Relaxed structures: FeSe2

In FeSe2, every Se atom was replaced by S or Te. Each began in the structure of FeSe2, and the atoms and the lattice relaxed within its symmetry.

FeSe2 (Pnnm), relaxed in rev-vdW-DF2 (VASP):
{"group": "Pnnm", "cell": {"a": 4.795, "b": 5.763, "c": 3.579}, "sites": [["Fe", "2a", 0, 0, 0], ["Se", "4g", 0.2178, 0.3666, 0]]}

FeSe2 (Pnnm), relaxed in r2SCAN+rVV10 (VASP):
{"group": "Pnnm", "cell": {"a": 4.77, "b": 5.744, "c": 3.57}, "sites": [["Fe", "2a", 0, 0, 0], ["Se", "4g", 0.2132, 0.3694, 0]]}

FeSe2 (Pnnm), relaxed in WC (SIESTA):
{"group": "Pnnm", "cell": {"a": 4.822, "b": 5.762, "c": 3.574}, "sites": [["Fe", "2a", 0, 0, 0], ["Se", "4g", 0.2211, 0.3652, 0]]}

FeS2 (Pnnm), relaxed in rev-vdW-DF2 (VASP):
{"group": "Pnnm", "cell": {"a": 4.431, "b": 5.398, "c": 3.373}, "sites": [["Fe", "2a", 0, 0, 0], ["S", "4g", 0.2057, 0.3748, 0]]}

FeTe2 (Pnnm), relaxed in r2SCAN+rVV10 (VASP):
{"group": "Pnnm", "cell": {"a": 5.226, "b": 6.224, "c": 3.863}, "sites": [["Fe", "2a", 0, 0, 0], ["Te", "4g", 0.2244, 0.3625, 0]]}

FeTe2 (Pnnm), relaxed in WC (SIESTA):
{"group": "Pnnm", "cell": {"a": 5.269, "b": 6.226, "c": 3.859}, "sites": [["Fe", "2a", 0, 0, 0], ["Te", "4g", 0.2281, 0.3601, 0]]}

FeS2 (Pnnm), held on the lattice of FeSe2, relaxed in r2SCAN (VASP):
{"group": "Pnnm", "cell": {"a": 4.782, "b": 5.759, "c": 3.583}, "sites": [["Fe", "2a", 0, 0, 0], ["S", "4g", 0.1977, 0.3823, 0]]}

FeS2 (Pnnm), held on the lattice of FeSe2, relaxed in rev-vdW-DF2 (VASP):
{"group": "Pnnm", "cell": {"a": 4.795, "b": 5.763, "c": 3.579}, "sites": [["Fe", "2a", 0, 0, 0], ["S", "4g", 0.2162, 0.3725, 0]]}

FeS2 (Pnnm), held on the lattice of FeSe2, relaxed in r2SCAN+rVV10 (VASP):
{"group": "Pnnm", "cell": {"a": 4.77, "b": 5.744, "c": 3.57}, "sites": [["Fe", "2a", 0, 0, 0], ["S", "4g", 0.1986, 0.3813, 0]]}
